Relaxed structures from a DFT study of Co on Ge's site in GeSi (F-43m); ordered model

They can include metastable forms, forms that only their symmetry keeps from distorting, and reference structures, such as a clean host or a free molecule. Many lattices were held, and may come from another functional.

A supercell with the defect (1 Co, 31 Ge and 32 Si atoms, charge -1), relaxed in r2SCAN:
64
Lattice="0 11.1066 0 -11.1066 0 0 0 0 11.1066" pbc="T T T"
Ge -5.554 0.001 0
Co 0 0.001 0.001
Ge -8.363 2.745 0.014
Ge -5.554 5.554 0
Ge 0 5.554 0
Ge -2.744 8.364 0.014
Si -9.837 1.272 1.271
Si -1.271 9.838 1.27
Si -4.153 1.387 1.386
Si -6.952 4.156 1.384
Si -1.387 4.154 1.386
Si -9.721 6.955 1.386
Si -4.155 6.953 1.384
Si -6.954 9.721 1.386
Ge -8.363 0.015 2.744
Ge -11.093 2.746 2.744
Ge -0.014 8.364 2.744
Ge -2.744 11.094 2.744
Ge -5.555 2.774 2.773
Ge -8.334 5.554 2.773
Ge -2.774 5.555 2.773
Ge -5.553 8.334 2.773
Si -6.952 1.385 4.155
Si -1.387 1.387 4.153
Si -9.723 4.156 4.155
Si -4.163 4.164 4.163
Si -6.944 6.945 4.163
Si -1.385 6.952 4.155
Si -9.721 9.721 4.153
Si -4.155 9.723 4.155
Ge -5.554 0.001 5.553
Ge 0 0.001 5.553
Ge -8.334 2.774 5.552
Ge -2.774 2.774 5.554
Ge -5.554 5.554 5.553
Ge 0 5.554 5.553
Ge -8.334 8.334 5.554
Ge -2.774 8.334 5.552
Si -6.944 4.164 6.944
Si -4.163 6.944 6.944
Si -9.721 1.387 6.953
Si -4.156 1.385 6.951
Si -1.384 4.156 6.952
Si -9.723 6.953 6.952
Si -6.952 9.723 6.952
Si -1.387 9.721 6.953
Ge -5.553 2.774 8.333
Ge -8.334 5.555 8.333
Ge -2.774 5.553 8.333
Ge -5.555 8.334 8.333
Ge -2.745 0.015 8.362
Ge -0.014 2.745 8.362
Ge -11.093 8.364 8.362
Ge -8.363 11.094 8.362
Si -6.954 1.387 9.72
Si -9.721 4.154 9.72
Si -4.155 4.156 9.723
Si -6.952 6.953 9.723
Si -1.387 6.955 9.72
Si -4.153 9.721 9.72
Si -1.27 1.271 9.836
Si -9.837 9.838 9.836
Ge -2.744 2.745 11.093
Ge -8.363 8.364 11.093

A supercell with the defect (1 Co, 107 Ge and 108 Si atoms, charge -1), relaxed in r2SCAN:
216
Lattice="0 16.6599 0 -16.6599 0 0 0 0 16.6599" pbc="T T T"
Ge -2.703 2.705 0.001
Ge -5.527 5.529 -0.001
Ge -11.131 11.132 -0.001
Ge -2.851 13.809 0.009
Ge -13.954 13.957 0.001
Co -0.018 16.641 0.239
Si -15.268 1.391 1.127
Si -1.417 15.243 1.228
Si -9.718 1.388 1.385
Si -4.149 1.374 1.389
Si -12.451 4.208 1.391
Si -6.935 4.158 1.387
Si -1.38 4.155 1.384
Si -15.271 6.941 1.385
Si -4.16 6.935 1.387
Si -9.708 6.951 1.388
Si -12.502 9.725 1.387
Si -6.955 9.704 1.389
Si -1.39 9.719 1.388
Si -4.213 12.447 1.398
Si -15.285 12.511 1.389
Si -9.724 12.5 1.387
Si -12.505 15.279 1.384
Si -6.941 15.27 1.388
Ge -13.934 0.034 2.692
Ge -16.626 2.725 2.692
Ge -0.048 13.901 2.732
Ge -2.759 16.611 2.733
Ge -8.329 0 2.774
Ge -11.102 2.782 2.774
Ge -5.544 2.766 2.77
Ge -2.768 5.547 2.771
Ge -13.878 5.558 2.774
Ge -8.326 5.551 2.774
Ge -11.108 8.334 2.774
Ge -5.553 8.324 2.775
Ge 0.001 8.33 2.774
Ge -13.893 11.115 2.77
Ge -8.336 11.106 2.775
Ge -2.785 11.097 2.78
Ge -11.112 13.891 2.771
Ge -5.562 13.874 2.78
Si -12.523 1.389 4.129
Si -1.375 1.367 4.106
Si -15.27 4.137 4.129
Si -15.293 15.284 4.106
Si -6.937 1.384 4.164
Si -9.713 4.163 4.168
Si -4.158 4.157 4.157
Si -12.497 6.947 4.168
Si -6.939 6.936 4.166
Si -1.386 6.937 4.162
Si -15.276 9.723 4.164
Si -9.724 9.721 4.166
Si -4.166 9.708 4.17
Si -12.503 12.502 4.157
Si -6.951 12.493 4.17
Si -1.394 12.498 4.155
Si -9.723 15.274 4.163
Si -4.162 15.265 4.155
Ge -11.124 0.005 5.533
Ge 0 0 5.528
Ge -13.884 2.775 5.542
Ge -2.757 2.757 5.52
Ge -16.655 5.536 5.533
Ge -0.009 11.11 5.549
Ge -13.903 13.902 5.52
Ge -2.78 13.88 5.55
Ge -5.55 16.651 5.549
Ge -8.324 2.774 5.555
Ge -5.546 5.545 5.551
Ge -11.106 5.554 5.552
Ge -13.886 8.336 5.555
Ge -8.33 8.33 5.551
Ge -2.775 8.322 5.557
Ge -11.114 11.113 5.551
Ge -5.555 11.105 5.554
Ge -8.338 13.885 5.557
Si -15.276 1.384 6.93
Si -9.724 1.388 6.936
Si -4.152 1.381 6.927
Si -1.384 4.15 6.927
Si -12.497 4.163 6.938
Si -6.933 4.159 6.945
Si -15.272 6.936 6.936
Si -9.718 6.942 6.942
Si -4.161 6.932 6.946
Si -12.5 9.726 6.945
Si -6.943 9.717 6.943
Si -1.388 9.715 6.944
Si -15.278 12.507 6.927
Si -9.728 12.499 6.946
Si -4.166 12.494 6.944
Si -12.51 15.276 6.927
Si -6.945 15.271 6.944
Si -1.386 15.273 6.93
Ge -13.889 0.002 8.327
Ge -2.769 -0.001 8.327
Ge -16.658 2.771 8.327
Ge -11.107 2.776 8.329
Ge -5.537 2.768 8.326
Ge -2.768 5.538 8.326
Ge -13.884 5.552 8.329
Ge -8.326 5.552 8.328
Ge -11.108 8.334 8.328
Ge -5.551 8.326 8.329
Ge -0.002 8.327 8.336
Ge -13.891 11.123 8.326
Ge -8.333 11.108 8.329
Ge -2.776 11.106 8.333
Ge -11.121 13.892 8.326
Ge -5.554 13.884 8.333
Ge 0 13.89 8.327
Ge -8.333 16.658 8.336
Si -12.499 1.389 9.719
Si -6.923 1.383 9.723
Si -1.381 1.382 9.726
Si -15.271 4.161 9.719
Si -9.714 4.164 9.717
Si -4.151 4.151 9.726
Si -12.496 6.946 9.717
Si -6.939 6.938 9.721
Si -1.383 6.924 9.724
Si -15.276 9.737 9.723
Si -9.721 9.721 9.721
Si -4.164 9.714 9.72
Si -12.508 12.509 9.726
Si -6.946 12.496 9.72
Si -1.389 12.501 9.721
Si -15.278 15.278 9.726
Si -9.735 15.277 9.723
Si -4.159 15.271 9.72
Ge -16.657 0.003 11.129
Ge -11.125 0.001 11.122
Ge -13.886 2.774 11.11
Ge -8.317 2.774 11.101
Ge -2.763 2.766 11.126
Ge -5.544 5.546 11.104
Ge 0.001 5.535 11.123
Ge -11.104 5.556 11.104
Ge -13.885 8.343 11.101
Ge -8.329 8.331 11.106
Ge -2.772 8.32 11.104
Ge -11.113 11.115 11.104
Ge -5.554 11.106 11.107
Ge -0.002 11.132 11.128
Ge -13.894 13.897 11.126
Ge -8.339 13.887 11.104
Ge -2.771 13.889 11.114
Ge -5.527 16.658 11.128
Si -15.264 1.396 12.518
Si -9.712 1.389 12.487
Si -4.119 1.369 12.543
Si -1.367 4.131 12.531
Si -12.492 4.168 12.49
Si -6.928 4.157 12.497
Si -15.27 6.948 12.487
Si -9.716 6.943 12.496
Si -4.157 6.929 12.498
Si -12.503 9.732 12.497
Si -6.943 9.717 12.498
Si -1.39 9.717 12.492
Si -15.29 12.541 12.543
Si -9.73 12.503 12.498
Si -4.165 12.495 12.494
Si -12.528 15.292 12.531
Si -6.943 15.27 12.492
Si -1.389 15.27 12.52
Ge -8.329 0.001 13.881
Ge -11.092 2.782 13.871
Ge -5.536 2.766 13.889
Ge -2.765 5.538 13.888
Ge -13.878 5.567 13.871
Ge -8.319 5.551 13.879
Ge -11.108 8.34 13.879
Ge -5.547 8.323 13.881
Ge 0.001 8.331 13.881
Ge -13.893 11.124 13.889
Ge -8.336 11.112 13.881
Ge -2.776 11.104 13.879
Ge -11.122 13.895 13.888
Ge -5.556 13.884 13.879
Ge -2.698 0.006 13.973
Ge -0.006 2.722 13.952
Ge -16.654 13.962 13.973
Ge -13.937 16.654 13.952
Si -12.487 1.407 15.255
Si -6.936 1.382 15.273
Si -4.12 4.12 15.281
Si -15.253 4.173 15.255
Si -9.71 4.168 15.268
Si -12.492 6.949 15.268
Si -6.928 6.93 15.272
Si -1.383 6.937 15.272
Si -15.278 9.724 15.273
Si -9.729 9.731 15.272
Si -4.166 9.715 15.271
Si -12.539 12.539 15.28
Si -6.945 12.493 15.271
Si -1.403 12.5 15.272
Si -9.722 15.277 15.272
Si -4.16 15.257 15.272
Si -1.159 1.204 15.47
Si -15.455 15.501 15.47
Ge -13.807 2.853 16.644
Ge -11.113 0.01 16.653
Ge -8.326 2.775 16.657
Ge -16.65 5.547 16.653
Ge -11.082 5.578 16.652
Ge -13.885 8.334 16.657
Ge -8.331 8.329 16.657
Ge -2.774 8.328 16.657
Ge -5.58 11.079 16.657
Ge -0.007 11.115 16.658
Ge -8.332 13.886 16.657
Ge -5.545 16.653 16.658

A supercell with the defect (1 Co, 31 Ge and 32 Si atoms, charge -1), relaxed in HSE06 with r2SCAN's correction to the forces for the k-mesh:
64
Lattice="0 11.0927 0 -11.0927 0 0 0 0 11.0927" pbc="T T T"
Ge -0.017 5.545 0.005
Ge -5.555 11.089 0.003
Ge -8.409 2.717 0.065
Si -1.06 10.022 1.073
Si -4.166 1.397 1.392
Si -6.948 4.144 1.395
Si -1.402 4.159 1.406
Si -9.7 6.933 1.378
Si -4.114 7.008 1.354
Si -6.998 9.729 1.364
Si -9.958 1.379 1.547
Ge -2.649 0.024 2.649
Ge -11.065 8.433 2.66
Ge -5.559 8.356 2.736
Ge -8.354 0.048 2.777
Ge -5.549 2.774 2.788
Ge -8.32 5.552 2.78
Ge -2.783 5.578 2.759
Ge -0.018 2.879 2.899
Si -6.924 6.945 4.147
Si -1.373 6.988 4.104
Si -4.114 9.738 4.085
Si -6.938 1.389 4.174
Si -1.411 1.405 4.182
Si -9.69 4.198 4.217
Si -4.161 4.171 4.166
Si -9.7 9.714 4.16
Ge -5.522 0.004 5.534
Ge -5.558 5.545 5.548
Ge -0.004 5.557 5.538
Ge -8.32 8.311 5.541
Ge -2.783 8.333 5.514
Ge -0.017 11.087 5.548
Ge -8.322 2.764 5.577
Ge -2.803 2.767 5.576
Si -9.69 6.876 6.897
Si -4.161 6.926 6.922
Si -6.946 9.697 6.947
Si -1.403 9.686 6.932
Si -9.721 1.362 6.955
Si -4.164 1.368 6.974
Si -6.926 4.139 6.955
Si -1.393 4.119 6.974
Ge -0.018 8.196 8.215
Ge -8.323 5.515 8.33
Ge -2.803 5.517 8.326
Ge -5.549 8.304 8.319
Ge -2.742 0.002 8.359
Ge -5.578 2.735 8.358
Ge -0.02 2.684 8.407
Ge -8.407 11.028 8.372
Si -7.005 1.351 9.741
Si -9.722 4.136 9.731
Si -4.164 4.119 9.725
Si -6.94 6.92 9.705
Si -1.411 6.911 9.688
Si -9.96 9.555 9.71
Si -4.167 9.7 9.696
Si -1.332 1.157 9.931
Co -10.705 0.138 10.958
Ge -8.357 8.32 11.044
Ge -2.741 2.731 11.09
Ge -5.524 5.559 11.089
Ge -2.648 8.445 11.069

A supercell with the defect (1 Co, 31 Ge and 32 Si atoms, charge -1), relaxed in HSE06 with r2SCAN's correction to the forces for the k-mesh:
64
Lattice="0 11.0927 0 -11.0927 0 0 0 0 11.0927" pbc="T T T"
Ge -5.546 0.001 -0.001
Co 0.001 0.001 -0.001
Ge -8.35 2.743 0.012
Ge -5.546 5.547 -0.001
Ge 0.001 5.547 -0.001
Ge -2.742 8.351 0.012
Si -9.816 1.277 1.278
Si -1.278 9.814 1.278
Si -4.15 1.384 1.386
Si -6.943 4.149 1.383
Si -1.386 4.148 1.386
Si -9.709 6.943 1.386
Si -4.151 6.942 1.383
Si -6.945 9.707 1.386
Ge -8.35 0.013 2.742
Ge -11.079 2.743 2.742
Ge -0.012 8.351 2.742
Ge -2.742 11.081 2.742
Ge -5.546 2.771 2.769
Ge -8.322 5.546 2.769
Ge -2.769 5.548 2.769
Ge -5.545 8.324 2.769
Si -1.386 1.384 4.15
Si -9.709 9.707 4.15
Si -6.943 1.382 4.151
Si -9.711 4.149 4.151
Si -4.159 4.158 4.159
Si -6.935 6.934 4.159
Si -1.384 6.942 4.151
Si -4.151 9.709 4.151
Ge -5.546 0.001 5.546
Ge 0.001 0.001 5.546
Ge -8.322 2.771 5.545
Ge -2.769 2.771 5.546
Ge -5.546 5.547 5.546
Ge 0.001 5.547 5.546
Ge -8.322 8.324 5.546
Ge -2.769 8.324 5.545
Si -9.709 1.384 6.944
Si -4.151 1.382 6.943
Si -1.384 4.149 6.943
Si -6.935 4.158 6.935
Si -9.711 6.942 6.943
Si -4.159 6.934 6.935
Si -6.943 9.709 6.943
Si -1.386 9.707 6.944
Ge -2.742 0.013 8.35
Ge -0.012 2.743 8.35
Ge -5.545 2.771 8.322
Ge -8.322 5.548 8.322
Ge -2.769 5.546 8.322
Ge -5.546 8.324 8.322
Ge -11.079 8.351 8.35
Ge -8.35 11.081 8.35
Si -6.945 1.384 9.709
Si -9.709 4.148 9.709
Si -4.151 4.149 9.711
Si -6.943 6.942 9.711
Si -1.386 6.943 9.709
Si -4.15 9.707 9.709
Si -1.278 1.277 9.816
Si -9.816 9.814 9.816
Ge -2.742 2.743 11.079
Ge -8.35 8.351 11.079

A supercell with the defect (1 Co, 31 Ge and 32 Si atoms, charge -1), relaxed in PBEsol with r2SCAN's correction to the forces for the k-mesh:
64
Lattice="0 11.1205 0 -11.1205 0 0 0 0 11.1205" pbc="T T T"
Ge -5.56 5.561 0.007
Ge -8.528 2.593 0.059
Si -0.973 10.148 1.081
Si -4.098 7.023 1.342
Si -4.156 1.39 1.369
Si -7.03 4.091 1.371
Si -1.385 4.131 1.385
Si -9.731 6.965 1.369
Si -6.99 9.736 1.384
Si -9.966 1.157 1.729
Ge -2.648 0.018 2.659
Ge -2.767 5.574 2.748
Ge -5.547 8.354 2.748
Ge -11.102 8.472 2.659
Ge -5.566 2.768 2.763
Ge -8.352 5.554 2.763
Ge -0.018 2.844 2.909
Ge -8.279 11.103 2.907
Si -4.181 4.183 4.142
Si -6.937 6.939 4.141
Si -1.365 7.012 4.094
Si -4.109 9.756 4.093
Si -6.914 1.408 4.221
Si -1.431 1.401 4.213
Si -9.713 4.208 4.222
Si -9.72 9.69 4.212
Ge -0.01 5.602 5.547
Ge -2.781 8.339 5.521
Ge -5.519 11.111 5.547
Ge -8.336 2.784 5.595
Ge -2.832 2.797 5.584
Ge -5.572 5.549 5.556
Ge -8.323 8.289 5.584
Ge -0.014 11.107 5.567
Si -4.174 6.946 6.932
Si -1.413 9.707 6.945
Si -9.744 1.376 6.957
Si -4.211 1.396 6.967
Si -6.952 4.169 6.985
Si -1.407 4.175 6.959
Si -9.724 6.909 6.967
Si -6.945 9.713 6.959
Ge -2.811 0.004 8.311
Ge -11.116 8.308 8.31
Ge -0.056 2.703 8.365
Ge -5.606 2.755 8.389
Ge -8.365 5.515 8.389
Ge -2.808 5.556 8.351
Ge -5.564 8.312 8.351
Ge -8.416 11.064 8.364
Si -4.171 4.139 9.744
Si -6.982 6.95 9.744
Si -1.401 6.952 9.719
Si -4.169 9.72 9.719
Si -1.346 1.127 9.801
Si -7.022 1.34 9.753
Si -9.781 4.099 9.753
Si -9.993 9.774 9.798
Co -10.795 0.323 10.988
Ge -2.722 2.711 11.074
Ge -0.013 5.554 11.119
Ge -8.41 8.399 11.074
Ge -2.6 8.521 11.103
Ge -5.566 11.108 11.119

A supercell with the defect (1 Co, 31 Ge and 32 Si atoms, charge -1), relaxed in PBEsol with r2SCAN's correction to the forces for the k-mesh:
64
Lattice="0 11.1205 0 -11.1205 0 0 0 0 11.1205" pbc="T T T"
Ge -5.56 0.001 -0.001
Co 0.001 0.001 -0.001
Ge -8.377 2.743 0.018
Ge -5.56 5.561 -0.001
Ge 0.001 5.561 -0.001
Ge -2.742 8.378 0.018
Si -9.864 1.256 1.257
Si -1.257 9.863 1.257
Si -4.156 1.387 1.388
Si -6.962 4.159 1.386
Si -1.388 4.155 1.388
Si -9.734 6.964 1.388
Si -4.16 6.96 1.386
Si -6.966 9.733 1.388
Ge -8.377 0.019 2.742
Ge -11.102 2.743 2.742
Ge -0.018 8.378 2.742
Ge -2.742 11.103 2.742
Ge -5.56 2.777 2.776
Ge -8.344 5.56 2.776
Ge -2.776 5.561 2.776
Ge -5.559 8.345 2.776
Si -6.962 1.385 4.16
Si -1.388 1.387 4.156
Si -9.736 4.159 4.16
Si -4.169 4.167 4.169
Si -6.953 6.952 4.169
Si -1.386 6.96 4.16
Si -9.734 9.733 4.156
Si -4.16 9.734 4.16
Ge -5.56 0.001 5.56
Ge 0.001 0.001 5.56
Ge -8.344 2.777 5.559
Ge -2.776 2.777 5.56
Ge -5.56 5.561 5.56
Ge 0.001 5.561 5.56
Ge -8.344 8.345 5.56
Ge -2.776 8.345 5.559
Si -9.734 1.387 6.966
Si -4.16 1.385 6.962
Si -6.953 4.167 6.953
Si -1.386 4.159 6.962
Si -9.736 6.96 6.962
Si -4.169 6.952 6.953
Si -6.962 9.734 6.962
Si -1.388 9.733 6.966
Ge -5.559 2.777 8.344
Ge -8.344 5.561 8.344
Ge -2.776 5.56 8.344
Ge -5.56 8.345 8.344
Ge -2.742 0.019 8.377
Ge -0.018 2.743 8.377
Ge -11.102 8.378 8.377
Ge -8.377 11.103 8.377
Si -6.966 1.387 9.734
Si -9.734 4.155 9.734
Si -4.16 4.159 9.736
Si -6.962 6.96 9.736
Si -1.388 6.964 9.734
Si -4.156 9.733 9.734
Si -1.257 1.256 9.864
Si -9.864 9.863 9.864
Ge -2.742 2.743 11.102
Ge -8.377 8.378 11.102
